Orthorhombic BaGa2Al2 from first principles

This crystal was built from SrGa2Al2 (Imm2; itself made from EuGa4 by substitution) by replacing Sr by Ba.

How was it computed?
Structure relaxed by PBEsol in the program GPAW. Relaxed separately: the machine-learned potential MACE-MPA-0.

Computing times, on virtual CPUs of a shared server
Method | k-points | One run
PBEsol (GPAW) | 9×9×9 | 2.4 min on 2 CPUs
r2SCAN+D3(BJ) (GPAW) | 9×9×9 | 4.5 min on 4 CPUs
MACE-MPA-0 | n/a | under 1 s on 1 CPU
One run is the wall time to compute the 5-atom cell from scratch, at fixed geometry with those k-points, plus any analysis of its bands, orbitals and charges, which differs between methods.

The density of states is a broadened average over interpolated bands, and can be 20% or more from the value at the Fermi level itself.

Where are the atoms?
The crystal is orthorhombic (Imm2). Its primitive cell in extended XYZ format, in Å:
5
Lattice="0 -4.5042 0 4.5401 0 0 -2.2701 -2.2521 5.4899" pbc="T T T"
Al 2.27 -2.252 1.313
Al 0 -2.252 2.755
Ga 2.27 -4.504 2.746
Ga 0 -4.504 4.19
Ba 2.27 -2.252 5.465

What does the calculation predict?
Property | Method and value
Formation energy (eV/atom) | PBEsol gives −0.360, MACE-MPA-0 gives −0.349
Volume per atom (Å³) | PBEsol gives 22.45, MACE-MPA-0 gives 23.39
Bulk modulus (GPa) | MACE-MPA-0 gives 50
Density of states at E_F (states/eV per atom) | PBEsol gives 0.25

It has no band gap in PBEsol.

What is known of its stability?
At 0 K, MACE-MPA-0 finds no imaginary vibration in a supercell of 40 atoms.